Relaxed structures from a DFT study of B on N's site in Ta3N5 (Cmcm)

They can include metastable forms and reference structures, such as a clean host or a free molecule. Learned potentials proposed many of the starting structures, and made any amorphous part.

A periodic cell (BN49Ta30, charge -2), relaxed in r2SCAN:
80
Lattice="0 -10.2616 0 0 0 10.2984 -9.6807 -5.1308 0" pbc="T T T"
Ta -7.746 -11.62 0.603
Ta -3.875 -11.628 0.625
Ta -5.791 -6.496 0.623
Ta -1.921 -6.49 0.606
N -5.826 -12.24 0.736
N -7.7 -7.098 0.7
N -3.853 -7.112 0.735
Ta -9.675 -6.563 0.691
N -1.978 -1.97 0.699
N -9.68 -12.215 0.757
N -9.679 -14.907 1.226
N -7.703 -9.781 1.213
N -3.876 -9.77 1.226
N -1.989 -4.651 1.21
N -5.803 -4.639 1.226
N -7.75 -12.692 2.572
Ta -0.005 -8.255 2.571
Ta -7.71 -8.24 2.57
Ta -3.858 -8.228 2.57
N -1.932 -7.56 2.57
N -5.758 -7.475 2.572
Ta -5.837 -3.097 2.571
Ta -1.988 -3.11 2.573
B -0.006 -2.479 2.573
N -3.928 -2.334 2.572
N -9.675 -14.909 3.921
N -7.701 -9.781 3.935
N -3.876 -9.769 3.918
N -1.988 -4.651 3.936
N -5.8 -4.638 3.918
N -5.829 -12.241 4.405
N -7.701 -7.098 4.441
N -3.854 -7.114 4.406
N -0.002 -7.087 4.385
N -1.982 -1.971 4.443
Ta -7.75 -11.62 4.544
Ta -3.882 -11.624 4.525
Ta -9.679 -6.562 4.46
Ta -5.795 -6.494 4.523
Ta -1.925 -6.489 4.541
Ta -0.002 -8.93 5.749
Ta -7.741 -8.881 5.763
Ta -3.865 -8.89 5.766
Ta -5.819 -3.76 5.767
Ta -1.945 -3.751 5.769
N -7.752 -13.434 5.917
N -9.679 -8.313 5.907
N -5.791 -8.294 5.926
N -1.925 -8.305 5.918
N -3.887 -3.165 5.927
N -7.746 -10.742 6.379
N -3.897 -10.738 6.377
N -5.787 -5.608 6.375
N -1.929 -5.614 6.378
N -0.002 -0.489 6.384
N -5.818 -12.96 7.722
N -9.677 -12.945 7.721
Ta -7.752 -12.283 7.723
Ta -3.874 -12.277 7.724
N -7.737 -7.816 7.723
N -3.857 -7.823 7.722
Ta -1.903 -7.152 7.723
Ta -9.668 -7.131 7.723
Ta -5.782 -7.148 7.723
N -1.941 -2.689 7.721
N -7.741 -10.743 9.063
N -3.892 -10.738 9.065
N -9.678 -5.622 9.06
N -5.784 -5.608 9.066
N -1.924 -5.614 9.062
N -7.754 -13.434 9.529
N -5.793 -8.297 9.519
N -1.926 -8.305 9.528
N -3.887 -3.165 9.519
N 0 -3.183 9.54
Ta -7.746 -8.88 9.679
Ta -3.869 -8.89 9.674
Ta -0.005 -8.935 9.692
Ta -5.823 -3.758 9.672
Ta -1.948 -3.753 9.677

A periodic cell (BN49Ta30), relaxed in r2SCAN:
80
Lattice="0 -10.2616 0 0 0 10.2984 -9.6807 -5.1308 0" pbc="T T T"
Ta -0.002 -1.321 0.544
Ta -7.753 -11.7 0.591
Ta -1.941 -6.577 0.589
Ta -3.846 -11.649 0.728
N 0 -7.147 0.747
Ta -5.843 -6.508 0.726
N -5.81 -12.165 0.801
N -7.81 -7.098 0.841
N -3.883 -7.035 0.799
N -1.875 -1.982 0.853
N -8.311 -9.805 1.189
N -3.867 -9.756 1.245
N -0.009 -9.756 1.232
N -1.336 -4.687 1.174
N -5.821 -4.621 1.25
B -9.675 -9.458 1.541
N -7.759 -12.636 2.588
Ta -3.93 -8.214 2.606
Ta -0.018 -8.239 2.599
Ta -8.175 -8.146 2.63
N -5.827 -7.547 2.596
N -1.936 -7.516 2.581
Ta -5.794 -3.076 2.611
Ta -1.498 -3.017 2.632
N -3.879 -2.401 2.599
N -7.812 -9.756 3.938
N -3.894 -9.764 3.94
N -5.797 -4.63 3.942
N -1.888 -4.631 3.935
N -0.002 -9.728 3.96
N -7.805 -7.043 4.342
N -1.881 -1.917 4.336
N -5.814 -12.213 4.415
N -3.886 -7.082 4.405
N -0.01 -7.082 4.424
Ta -7.753 -11.601 4.524
Ta -3.86 -11.648 4.464
Ta -5.833 -6.506 4.484
Ta -1.948 -6.472 4.522
Ta -0.003 -1.302 4.62
Ta -7.759 -8.894 5.738
Ta -1.931 -3.763 5.738
Ta -3.9 -8.892 5.772
Ta -0.005 -8.819 5.795
Ta -5.789 -3.751 5.773
N -7.731 -13.394 5.946
N -5.834 -8.267 5.899
N -1.959 -8.261 5.943
N -3.851 -3.129 5.887
N -0.004 -3.144 5.973
N -7.725 -10.714 6.4
N -3.864 -10.735 6.382
N -5.818 -5.602 6.381
N -1.977 -5.586 6.396
N -0.004 -0.419 6.43
Ta -7.703 -12.239 7.715
Ta -3.87 -12.219 7.726
Ta -9.668 -7.123 7.719
Ta -5.796 -7.094 7.731
Ta -1.969 -7.106 7.712
N -5.774 -12.949 7.754
N -7.73 -7.814 7.764
N -3.903 -7.821 7.754
N -0.004 -7.745 7.752
N -1.954 -2.703 7.766
N -0.013 -0.422 9.049
N -7.608 -10.708 9.103
N -3.84 -10.736 9.107
N -5.84 -5.603 9.112
N -2.103 -5.579 9.105
N 0 -3.106 9.475
N -7.73 -13.375 9.565
Ta -7.754 -8.844 9.618
N -5.83 -8.275 9.622
N -1.954 -8.239 9.573
Ta -1.946 -3.714 9.612
N -3.856 -3.141 9.636
Ta -3.907 -8.907 9.707
Ta -0.008 -8.845 9.69
Ta -5.792 -3.769 9.708

A periodic cell (BN49Ta30, charge +2), relaxed in r2SCAN:
80
Lattice="0 -10.2616 0 0 0 10.2984 -9.6807 -5.1308 0" pbc="T T T"
Ta -7.716 -11.661 0.589
Ta -3.862 -11.665 0.603
Ta -5.822 -6.526 0.609
Ta -1.968 -6.53 0.592
Ta 0 -1.471 0.638
N -3.892 -7.141 0.745
N -0.002 -7.078 0.746
N -5.792 -12.268 0.754
N -7.767 -7.14 0.841
N -1.913 -2.006 0.848
N -7.717 -9.824 1.202
N -3.839 -9.815 1.222
N -5.835 -4.681 1.224
N -1.97 -4.694 1.203
N -9.664 -14.87 1.31
N -7.734 -12.656 2.573
Ta -7.629 -8.331 2.567
Ta -3.856 -8.286 2.57
Ta -0.009 -8.026 2.566
N -5.785 -7.64 2.569
N -1.958 -7.525 2.568
B -9.678 -5.306 2.572
Ta -2.054 -3.201 2.57
Ta -5.841 -3.146 2.572
N -3.897 -2.526 2.574
N -0.003 -9.744 3.837
N -7.724 -9.823 3.937
N -3.845 -9.816 3.921
N -5.828 -4.683 3.919
N -1.96 -4.694 3.938
N -7.765 -7.141 4.297
N -1.915 -2.009 4.299
N -5.794 -12.27 4.389
N -3.89 -7.143 4.394
N -0.004 -7.08 4.395
Ta -3.863 -11.666 4.535
Ta -5.82 -6.529 4.538
Ta 0 -1.474 4.496
Ta -7.721 -11.659 4.554
Ta -1.965 -6.526 4.555
Ta -9.679 -14.042 5.81
Ta -7.753 -8.936 5.766
Ta -3.884 -8.924 5.761
Ta -5.793 -3.793 5.758
Ta -1.927 -3.805 5.773
N -7.745 -13.45 5.902
N -9.679 -8.297 5.888
N -5.822 -8.327 5.907
N -1.928 -8.326 5.904
N -3.855 -3.193 5.903
N -9.664 -5.643 6.327
N -7.747 -10.773 6.39
N -3.855 -10.781 6.365
N -5.824 -5.648 6.365
N -1.933 -5.644 6.392
N -9.678 -13.067 7.723
N -5.797 -12.99 7.723
Ta -7.703 -12.316 7.721
N -7.759 -7.856 7.72
N -3.876 -7.862 7.721
Ta -9.668 -7.151 7.717
Ta -5.816 -7.18 7.72
Ta -1.956 -7.187 7.724
N -1.919 -2.728 7.718
Ta -3.844 -2.043 7.72
N -1.934 -5.642 9.049
N -7.756 -10.772 9.05
N -3.867 -10.78 9.074
N -5.818 -5.649 9.074
N -0.007 -0.51 9.112
N -7.745 -13.452 9.542
N -5.825 -8.327 9.535
N -1.931 -8.325 9.543
N -3.854 -3.189 9.542
Ta -0.001 -8.905 9.619
N -0.001 -3.162 9.555
Ta -7.758 -8.933 9.67
Ta -3.891 -8.922 9.679
Ta -5.795 -3.794 9.677
Ta -1.93 -3.804 9.668

A periodic cell (BN49Ta30, charge +4), relaxed in r2SCAN:
80
Lattice="0 -10.2616 0 0 0 10.2984 -9.6807 -5.1308 0" pbc="T T T"
Ta 0 -1.336 0.545
Ta -7.747 -11.715 0.576
Ta -3.852 -11.621 0.625
Ta -1.94 -6.587 0.579
Ta -5.834 -6.484 0.631
N -5.808 -12.183 0.804
N -0.001 -7.171 0.758
N -7.775 -7.131 0.82
N -3.876 -7.056 0.795
N -1.906 -2.004 0.828
N -8.335 -9.776 1.231
N -3.837 -9.768 1.228
N -1.343 -4.654 1.221
N -5.841 -4.634 1.23
N -9.675 -14.927 1.251
B -0.002 -4.292 1.427
N -7.763 -12.656 2.597
Ta -3.844 -8.255 2.59
Ta -0.009 -8.251 2.597
Ta -7.637 -8.245 2.637
N -5.79 -7.633 2.576
N -1.928 -7.531 2.59
Ta -5.852 -3.121 2.59
Ta -2.046 -3.106 2.639
N -3.895 -2.52 2.583
N -7.645 -9.776 3.921
N -3.86 -9.769 3.943
N -5.817 -4.636 3.943
N -2.01 -4.645 3.917
N -9.677 -14.868 3.966
N -7.83 -7.056 4.232
N -1.85 -1.919 4.228
N -5.788 -12.209 4.386
N -3.895 -7.083 4.389
N -0.006 -7.083 4.414
Ta -7.733 -11.647 4.528
Ta -3.877 -11.613 4.545
Ta -5.809 -6.475 4.545
Ta -1.953 -6.509 4.532
Ta -9.679 -6.398 4.66
Ta -9.679 -13.918 5.804
Ta -7.76 -8.906 5.763
Ta -3.896 -8.867 5.775
Ta -1.92 -3.776 5.763
Ta -5.785 -3.739 5.78
N -7.72 -13.366 5.92
N -9.679 -8.252 5.925
N -5.84 -8.259 5.905
N -1.956 -8.24 5.929
N -3.836 -3.128 5.894
N -7.795 -10.714 6.389
N -3.854 -10.731 6.373
N -9.679 -5.555 6.416
N -5.828 -5.601 6.375
N -1.904 -5.584 6.389
N -9.675 -12.917 7.744
N -5.789 -12.943 7.738
Ta -7.712 -12.227 7.722
Ta -3.875 -12.242 7.721
N -7.739 -7.845 7.746
N -3.884 -7.816 7.742
Ta -9.671 -7.137 7.729
Ta -5.786 -7.116 7.725
Ta -1.948 -7.103 7.722
N -1.937 -2.716 7.746
N -7.615 -10.708 9.123
N -3.846 -10.735 9.089
N -5.834 -5.601 9.089
N -2.071 -5.58 9.122
N -0.004 -0.461 9.078
N 0.001 -3.113 9.497
N -7.738 -13.359 9.572
Ta -7.744 -8.829 9.585
N -5.816 -8.281 9.583
N -1.939 -8.231 9.57
Ta -1.943 -3.703 9.582
N -3.863 -3.148 9.585
Ta -3.893 -8.885 9.691
Ta -0.003 -8.851 9.704
Ta -5.793 -3.755 9.691

A periodic cell (BN49Ta30, charge -1, atomic moments summing to 0.6 μB), relaxed in r2SCAN:
80
Lattice="0 -10.2616 0 0 0 10.2984 -9.6807 -5.1308 0" pbc="T T T"
Ta -7.745 -11.624 0.603
Ta -3.878 -11.62 0.624
Ta -9.673 -6.544 0.627
Ta -5.793 -6.485 0.618
Ta -1.928 -6.496 0.603
N -5.831 -12.234 0.735
N -7.704 -7.085 0.706
N -3.851 -7.108 0.735
N -1.973 -1.964 0.714
N -0.002 -7.118 0.758
N -7.692 -9.78 1.213
N -3.874 -9.765 1.226
N -0.001 -9.802 1.227
N -1.999 -4.656 1.21
N -5.811 -4.633 1.226
Ta -5.851 -13.36 2.57
N -7.762 -12.695 2.572
Ta -0.011 -8.267 2.573
Ta -7.666 -8.247 2.567
Ta -3.853 -8.23 2.57
N -1.931 -7.567 2.573
N -5.755 -7.467 2.568
Ta -2.052 -3.137 2.572
B -0.018 -2.539 2.567
N -3.944 -2.329 2.57
N -7.724 -9.776 3.928
N -3.867 -9.764 3.921
N -0.003 -9.801 3.929
N -1.961 -4.651 3.932
N -5.809 -4.632 3.92
N -5.832 -12.228 4.401
N -7.712 -7.093 4.431
N -3.856 -7.101 4.4
N -0.002 -7.108 4.381
N -1.976 -1.966 4.426
Ta -7.753 -11.621 4.544
Ta -3.885 -11.618 4.527
Ta -5.799 -6.486 4.527
Ta -1.928 -6.497 4.543
Ta -0.003 -1.41 4.537
Ta -9.679 -14.045 5.76
Ta -7.731 -8.881 5.763
Ta -3.864 -8.885 5.766
Ta -5.814 -3.753 5.765
Ta -1.947 -3.752 5.772
N -7.75 -13.428 5.916
N -9.677 -8.306 5.915
N -5.791 -8.29 5.922
N -1.922 -8.296 5.915
N -3.881 -3.16 5.922
N -7.752 -10.741 6.377
N -3.893 -10.733 6.376
N -9.676 -5.62 6.395
N -5.79 -5.602 6.374
N -1.926 -5.612 6.377
N -9.672 -12.973 7.723
N -5.813 -12.952 7.722
Ta -7.744 -12.281 7.725
Ta -3.872 -12.272 7.724
N -7.728 -7.822 7.722
N -3.852 -7.816 7.721
Ta -9.662 -7.157 7.729
Ta -1.904 -7.151 7.724
Ta -5.776 -7.142 7.723
N -1.937 -2.694 7.722
N -7.759 -10.742 9.064
N -3.889 -10.736 9.065
N -9.67 -5.631 9.066
N -5.779 -5.603 9.063
N -1.905 -5.615 9.063
N -7.752 -13.431 9.528
N -9.678 -8.321 9.536
N -5.79 -8.291 9.52
N -1.924 -8.304 9.526
N -3.883 -3.161 9.523
Ta -7.734 -8.883 9.675
Ta -3.869 -8.887 9.675
Ta -0.002 -8.909 9.693
Ta -5.817 -3.753 9.673
Ta -1.95 -3.754 9.671

A periodic cell (BN49Ta30, charge +1, atomic moments summing to 0.7 μB), relaxed in r2SCAN:
80
Lattice="0 -10.2616 0 0 0 10.2984 -9.6807 -5.1308 0" pbc="T T T"
Ta -0.003 -1.322 0.549
Ta -7.753 -11.704 0.597
Ta -1.945 -6.577 0.592
Ta -3.843 -11.646 0.709
N -0.004 -7.147 0.748
Ta -5.849 -6.504 0.707
N -5.801 -12.166 0.811
N -7.812 -7.108 0.83
N -3.893 -7.039 0.807
N -1.877 -1.995 0.834
N -8.323 -9.802 1.179
N -3.863 -9.761 1.245
N -0.013 -9.76 1.236
N -1.332 -4.686 1.172
N -5.825 -4.625 1.247
B -9.679 -9.413 1.488
N -7.754 -12.65 2.585
Ta -3.933 -8.222 2.602
Ta -0.02 -8.239 2.595
N -5.867 -7.587 2.595
N -1.943 -7.526 2.582
Ta -5.786 -3.083 2.604
N -3.831 -2.445 2.598
Ta -8.035 -8.142 2.652
Ta -1.646 -3.009 2.657
N -3.881 -9.762 3.943
N -7.809 -9.744 3.923
N -5.801 -4.629 3.942
N -1.88 -4.617 3.92
N -0.008 -9.727 3.961
N -5.807 -12.206 4.397
N -3.89 -7.071 4.391
N -0.008 -7.074 4.416
N -7.798 -7.041 4.372
N -1.889 -1.919 4.37
Ta -7.753 -11.605 4.52
Ta -3.866 -11.636 4.491
Ta -5.827 -6.492 4.508
Ta -1.949 -6.475 4.519
Ta -0.002 -1.288 4.625
Ta -7.755 -8.884 5.756
Ta -3.893 -8.888 5.775
Ta -0.003 -8.813 5.799
Ta -1.931 -3.751 5.758
Ta -5.793 -3.747 5.774
N -7.729 -13.382 5.933
N -5.828 -8.269 5.904
N -1.957 -8.251 5.933
N -3.854 -3.131 5.897
N -0.003 -3.13 5.967
N -7.736 -10.714 6.386
N -3.871 -10.733 6.384
N -5.815 -5.599 6.383
N -1.965 -5.583 6.384
N 0 -0.414 6.433
Ta -7.707 -12.234 7.719
Ta -3.877 -12.227 7.731
Ta -9.668 -7.123 7.725
Ta -5.791 -7.101 7.733
Ta -1.967 -7.102 7.716
N -5.782 -12.952 7.754
N -7.731 -7.823 7.756
N -3.897 -7.821 7.753
N -0.004 -7.751 7.752
N -1.951 -2.703 7.76
N -7.6 -10.716 9.1
N -3.841 -10.739 9.108
N -5.843 -5.606 9.11
N -2.107 -5.585 9.105
N -0.01 -0.43 9.066
N 0.001 -3.108 9.48
N -7.732 -13.372 9.571
Ta -7.752 -8.853 9.614
N -5.83 -8.278 9.615
N -1.956 -8.238 9.574
Ta -1.943 -3.718 9.609
N -3.857 -3.144 9.624
Ta -3.906 -8.905 9.707
Ta -0.011 -8.839 9.695
Ta -5.793 -3.769 9.703

A periodic cell (BN49Ta30, charge +3, atomic moments summing to 0.6 μB), relaxed in r2SCAN:
80
Lattice="0 -10.2616 0 0 0 10.2984 -9.6807 -5.1308 0" pbc="T T T"
Ta -7.715 -11.654 0.595
Ta -3.866 -11.658 0.589
Ta -5.814 -6.525 0.595
Ta -1.964 -6.521 0.601
Ta 0.001 -1.459 0.569
N -0.001 -7.093 0.743
N -5.79 -12.264 0.757
N -3.892 -7.137 0.75
N -7.778 -7.14 0.863
N -1.901 -2.003 0.866
N -7.708 -9.817 1.204
N -3.827 -9.817 1.221
N -5.848 -4.686 1.22
N -1.959 -4.684 1.205
N -9.674 -14.884 1.317
N -7.74 -12.648 2.575
Ta -7.569 -8.319 2.569
Ta -3.83 -8.298 2.573
Ta -0.007 -8.043 2.571
N -5.761 -7.673 2.571
N -1.95 -7.51 2.571
Ta -5.862 -3.162 2.571
Ta -2.111 -3.184 2.571
N -3.919 -2.562 2.573
B -0.001 -0.211 2.573
N -0.005 -9.757 3.829
N -7.722 -9.816 3.94
N -3.829 -9.818 3.926
N -5.841 -4.686 3.923
N -1.946 -4.684 3.939
N -7.778 -7.138 4.278
N -1.903 -2.005 4.28
N -5.792 -12.266 4.386
N -3.891 -7.137 4.391
N -0.004 -7.097 4.404
Ta -7.719 -11.652 4.55
Ta -1.965 -6.517 4.55
Ta -3.867 -11.661 4.553
Ta -5.817 -6.524 4.553
Ta 0 -1.458 4.576
Ta -7.744 -8.941 5.772
Ta -3.88 -8.916 5.764
Ta 0.001 -8.879 5.811
Ta -5.796 -3.789 5.763
Ta -1.934 -3.808 5.775
N -7.741 -13.442 5.904
N -9.678 -8.276 5.887
N -5.823 -8.322 5.907
N -1.932 -8.315 5.906
N -3.853 -3.189 5.902
N -9.672 -5.621 6.344
N -7.748 -10.77 6.392
N -3.857 -10.778 6.366
N -5.826 -5.648 6.369
N -1.939 -5.639 6.392
N -9.677 -13.059 7.723
N -5.794 -12.991 7.722
Ta -7.699 -12.312 7.722
N -7.759 -7.855 7.722
N -3.878 -7.863 7.723
Ta -9.668 -7.154 7.72
Ta -5.818 -7.18 7.723
Ta -1.96 -7.183 7.725
N -1.915 -2.724 7.72
Ta -3.841 -2.044 7.721
N -7.758 -10.769 9.052
N -3.863 -10.778 9.073
N -5.817 -5.647 9.075
N -1.936 -5.637 9.051
N 0 -0.491 9.099
N -7.742 -13.445 9.542
N -5.824 -8.324 9.538
N -1.933 -8.317 9.542
N -3.853 -3.187 9.543
Ta -0.001 -8.88 9.63
N 0 -3.143 9.559
Ta -7.747 -8.937 9.667
Ta -3.884 -8.916 9.68
Ta -5.798 -3.786 9.676
Ta -1.936 -3.808 9.667

A periodic cell (BN49Ta30, charge +6), relaxed in r2SCAN:
80
Lattice="0 -10.2616 0 0 0 10.2984 -9.6807 -5.1308 0" pbc="T T T"
Ta -0.004 -1.212 0.478
Ta -7.585 -11.661 0.587
Ta -3.792 -11.597 0.629
Ta -5.891 -6.466 0.632
Ta -2.094 -6.54 0.585
N -3.963 -7.013 0.835
N -0.003 -6.741 0.844
N -5.723 -12.136 0.855
N -7.879 -7.078 0.954
N -1.808 -1.935 0.977
N -9.675 -14.747 1.163
N -8.353 -9.774 1.22
N -3.812 -9.747 1.22
B -0.008 -5.273 1.164
N -5.885 -4.617 1.221
N -1.347 -4.641 1.21
N -7.763 -12.65 2.583
Ta -7.565 -8.295 2.631
Ta -3.814 -8.308 2.622
Ta -0.009 -8.238 2.639
N -5.776 -7.748 2.586
N -1.934 -7.524 2.574
Ta -5.89 -3.175 2.624
Ta -2.135 -3.161 2.628
N -3.918 -2.629 2.595
N -7.678 -9.793 3.947
N -1.954 -4.661 3.943
N -9.672 -14.835 3.96
N -3.833 -9.781 3.969
N -5.862 -4.654 3.971
N -7.885 -7.066 4.156
N -1.816 -1.928 4.16
N -5.774 -12.214 4.395
N -3.917 -7.076 4.395
N -0.008 -7.071 4.437
Ta -7.719 -11.648 4.543
Ta -1.969 -6.51 4.542
Ta -3.865 -11.632 4.571
Ta -5.827 -6.498 4.57
Ta -0.012 -1.226 4.692
Ta -7.776 -8.914 5.774
Ta -3.905 -8.871 5.798
Ta -0.003 -8.737 5.82
Ta -1.912 -3.783 5.775
Ta -5.785 -3.74 5.802
N -7.713 -13.357 5.949
N -5.862 -8.256 5.91
N -3.825 -3.125 5.897
N -0.003 -3.084 5.926
N -1.972 -8.237 5.955
N -7.787 -10.71 6.404
N -3.856 -10.739 6.385
N -5.839 -5.61 6.385
N -1.93 -5.582 6.402
N -0.016 -0.385 6.422
N -9.678 -12.851 7.749
Ta -7.688 -12.199 7.735
Ta -3.85 -12.239 7.731
Ta -5.827 -7.115 7.731
Ta -1.984 -7.08 7.732
Ta -0.001 -1.978 7.71
N -5.77 -12.956 7.766
N -7.761 -7.838 7.757
N -3.912 -7.827 7.769
N -1.931 -2.709 7.755
N 0 -0.344 9.019
N -7.557 -10.666 9.111
N -3.807 -10.723 9.101
N -5.88 -5.589 9.101
N -2.133 -5.542 9.102
N -0.01 -2.987 9.518
N -7.732 -13.288 9.632
Ta -7.785 -8.82 9.613
Ta -0.002 -8.776 9.638
N -5.861 -8.251 9.632
N -1.952 -8.162 9.63
Ta -1.92 -3.705 9.607
N -3.83 -3.121 9.644
Ta -3.923 -8.868 9.686
Ta -5.774 -3.743 9.687

A periodic cell (BN49Ta30, charge +5, atomic moments summing to 0.5 μB), relaxed in r2SCAN:
80
Lattice="0 -10.2616 0 0 0 10.2984 -9.6807 -5.1308 0" pbc="T T T"
Ta -0.005 -1.252 0.521
Ta -7.594 -11.665 0.587
Ta -3.799 -11.599 0.635
Ta -5.89 -6.465 0.642
Ta -2.09 -6.546 0.585
N -5.733 -12.153 0.843
N -3.957 -7.027 0.827
N -7.843 -7.093 0.887
N -0.004 -6.745 0.858
N -1.847 -1.953 0.902
N -9.676 -14.766 1.172
N -8.351 -9.774 1.215
N -3.828 -9.748 1.228
B -0.007 -5.273 1.166
N -5.864 -4.616 1.231
N -1.338 -4.64 1.21
N -7.753 -12.66 2.58
Ta -7.656 -8.254 2.642
Ta -3.855 -8.279 2.62
Ta -0.012 -8.239 2.636
N -5.822 -7.687 2.587
N -1.944 -7.538 2.572
Ta -5.848 -3.144 2.624
Ta -2.041 -3.117 2.643
N -3.872 -2.57 2.599
N -7.69 -9.779 3.933
N -1.975 -4.65 3.931
N -3.86 -9.775 3.962
N 0.001 -9.716 3.954
N -5.823 -4.645 3.964
N -7.832 -7.062 4.248
N -1.859 -1.928 4.246
N -5.785 -12.217 4.399
N -3.908 -7.087 4.399
N -0.009 -7.069 4.425
Ta -7.725 -11.64 4.536
Ta -1.969 -6.505 4.538
Ta -3.869 -11.621 4.568
Ta -5.826 -6.485 4.567
Ta -0.006 -1.258 4.65
Ta -7.766 -8.901 5.772
Ta -3.898 -8.869 5.796
Ta -0.002 -8.761 5.811
Ta -1.922 -3.769 5.772
Ta -5.79 -3.738 5.8
N -7.723 -13.36 5.943
N -5.845 -8.264 5.923
N -3.839 -3.13 5.912
N -0.003 -3.098 5.928
N -1.962 -8.236 5.951
N -7.784 -10.71 6.393
N -3.851 -10.735 6.389
N -5.845 -5.604 6.389
N -1.921 -5.581 6.392
N -0.005 -0.403 6.4
Ta -7.7 -12.199 7.734
Ta -3.862 -12.24 7.735
Ta -9.679 -7.114 7.706
Ta -5.813 -7.116 7.734
Ta -1.971 -7.076 7.73
N -9.68 -12.862 7.751
N -5.785 -12.948 7.766
N -7.754 -7.835 7.754
N -3.897 -7.819 7.769
N -1.934 -2.706 7.755
N -0.008 -0.374 9.036
N -7.559 -10.671 9.11
N -3.817 -10.72 9.101
N -5.875 -5.588 9.102
N -2.13 -5.544 9.108
N -0.007 -3.001 9.512
N -7.743 -13.297 9.633
Ta -7.779 -8.816 9.615
Ta -0.003 -8.815 9.639
N -5.848 -8.26 9.618
N -1.941 -8.17 9.633
Ta -1.923 -3.695 9.614
N -3.842 -3.127 9.626
Ta -3.917 -8.87 9.689
Ta -5.78 -3.747 9.693

A periodic cell (BN49Ta30, charge -2), relaxed in r2SCAN:
80
Lattice="0 -10.2616 0 0 0 10.2984 -9.6807 -5.1308 0" pbc="T T T"
Ta -7.716 -11.635 0.607
Ta -3.851 -11.638 0.612
Ta -9.679 -6.556 0.552
Ta -5.819 -6.507 0.615
Ta -1.952 -6.512 0.605
N -7.726 -7.161 0.735
N -3.892 -7.107 0.746
N -1.952 -2.023 0.741
N -9.678 -12.155 0.765
N -5.785 -12.238 0.753
N -7.705 -9.792 1.223
N -3.868 -9.781 1.223
N -5.805 -4.651 1.221
N -1.978 -4.663 1.22
B -9.616 -14.983 1.384
Ta -0.001 -8.111 2.533
N -7.706 -12.615 2.59
Ta -7.768 -8.248 2.567
Ta -3.884 -8.232 2.574
N -5.806 -7.548 2.576
N -1.972 -7.499 2.578
Ta -5.814 -3.101 2.571
Ta -1.934 -3.121 2.566
N -0.003 -2.524 2.587
N -3.877 -2.417 2.578
N -7.719 -9.772 3.926
N -3.876 -9.772 3.918
N -0.005 -9.75 3.937
N -5.797 -4.643 3.917
N -1.958 -4.646 3.923
N -9.679 -12.169 4.439
N -5.793 -12.234 4.399
N -7.746 -7.088 4.377
N -3.884 -7.103 4.397
N -1.934 -1.961 4.378
Ta -7.734 -11.622 4.545
Ta -3.863 -11.624 4.526
Ta -9.68 -6.457 4.518
Ta -5.812 -6.493 4.524
Ta -1.938 -6.493 4.543
Ta -9.677 -14.018 5.752
Ta -7.752 -8.886 5.766
Ta -3.874 -8.887 5.766
Ta -5.802 -3.754 5.765
Ta -1.925 -3.756 5.767
N -7.73 -13.418 5.899
N -9.676 -8.304 5.897
N -5.806 -8.286 5.905
N -1.939 -8.291 5.904
N -3.865 -3.153 5.903
N -7.724 -10.731 6.386
N -3.875 -10.74 6.371
N -9.675 -5.613 6.363
N -5.802 -5.61 6.369
N -1.949 -5.604 6.381
N -5.802 -12.98 7.713
N -9.67 -12.93 7.702
Ta -7.75 -12.292 7.729
Ta -3.863 -12.284 7.721
N -7.729 -7.822 7.715
N -3.865 -7.839 7.711
Ta -5.788 -7.153 7.718
Ta -1.901 -7.167 7.729
Ta -9.669 -7.148 7.74
N -1.943 -2.698 7.711
N -0.007 -0.504 9.025
N -7.699 -10.758 9.065
N -3.865 -10.75 9.065
N -5.811 -5.62 9.066
N -1.965 -5.629 9.062
N -7.731 -13.42 9.542
N -9.678 -8.412 9.467
N -5.791 -8.303 9.514
N -1.938 -8.291 9.537
N -3.878 -3.167 9.518
Ta -7.734 -8.904 9.673
Ta -3.86 -8.897 9.678
Ta -5.819 -3.767 9.67
Ta -1.946 -3.78 9.672
Ta -9.674 -14.078 9.782

A periodic cell (BN49Ta30), relaxed in r2SCAN:
80
Lattice="0 -10.2616 0 0 0 10.2984 -9.6807 -5.1308 0" pbc="T T T"
Ta -9.678 -6.712 0.513
Ta -7.702 -11.639 0.605
Ta -3.861 -11.639 0.619
Ta -5.812 -6.51 0.627
Ta -1.963 -6.509 0.608
N -7.718 -7.161 0.749
N -3.888 -7.116 0.748
N -1.961 -2.035 0.749
N -5.787 -12.244 0.76
N -9.678 -12.145 0.761
N -7.679 -9.792 1.202
N -3.855 -9.786 1.241
N -5.813 -4.653 1.239
N -1.987 -4.663 1.202
B -9.665 -15.051 1.641
N 0 -2.593 2.512
N -7.709 -12.555 2.605
Ta -7.74 -8.286 2.572
Ta -3.881 -8.225 2.587
Ta -0.009 -8.002 2.557
N -5.792 -7.562 2.58
N -1.972 -7.437 2.592
Ta -1.956 -3.155 2.572
Ta -5.814 -3.094 2.587
N -3.888 -2.43 2.587
N 0 -9.991 3.13
N -7.735 -9.794 3.931
N -3.854 -9.765 3.928
N -1.941 -4.664 3.929
N -5.825 -4.634 3.932
N -7.752 -7.092 4.339
N -1.921 -1.964 4.343
N -5.79 -12.224 4.416
N -3.885 -7.095 4.412
Ta -9.674 -6.425 4.369
Ta -3.84 -11.623 4.521
N -0.002 -7.203 4.507
Ta -5.827 -6.49 4.529
Ta -7.704 -11.638 4.565
Ta -1.964 -6.502 4.573
Ta -7.767 -8.887 5.769
Ta -3.897 -8.886 5.772
Ta -5.781 -3.754 5.778
Ta -1.908 -3.753 5.769
N -7.707 -13.424 5.933
N -5.823 -8.281 5.908
N -1.964 -8.294 5.942
N -9.675 -8.242 5.864
N -3.847 -3.148 5.904
Ta -9.679 -13.852 6.006
N -9.68 -5.542 6.152
N -7.754 -10.73 6.398
N -3.876 -10.737 6.372
N -5.786 -5.607 6.375
N -1.915 -5.598 6.392
N -9.671 -12.951 7.737
N -5.791 -12.952 7.735
Ta -3.844 -12.259 7.715
N -7.75 -7.797 7.703
N -3.879 -7.821 7.734
Ta -9.665 -7.081 7.679
Ta -5.808 -7.134 7.719
N -1.92 -2.663 7.705
Ta -7.688 -12.277 7.768
Ta -1.977 -7.155 7.773
N -3.863 -10.75 9.078
N -7.703 -10.747 9.063
N -9.67 -5.619 9.07
N -5.822 -5.623 9.079
N -1.985 -5.619 9.062
N -9.676 -8.312 9.448
N -5.793 -8.304 9.514
N -1.916 -8.309 9.55
N -3.879 -3.175 9.515
N -7.75 -13.436 9.567
Ta -7.699 -8.899 9.665
Ta -3.85 -8.904 9.706
Ta -5.822 -3.78 9.696
Ta -1.981 -3.771 9.665
Ta -9.672 -14.122 9.993
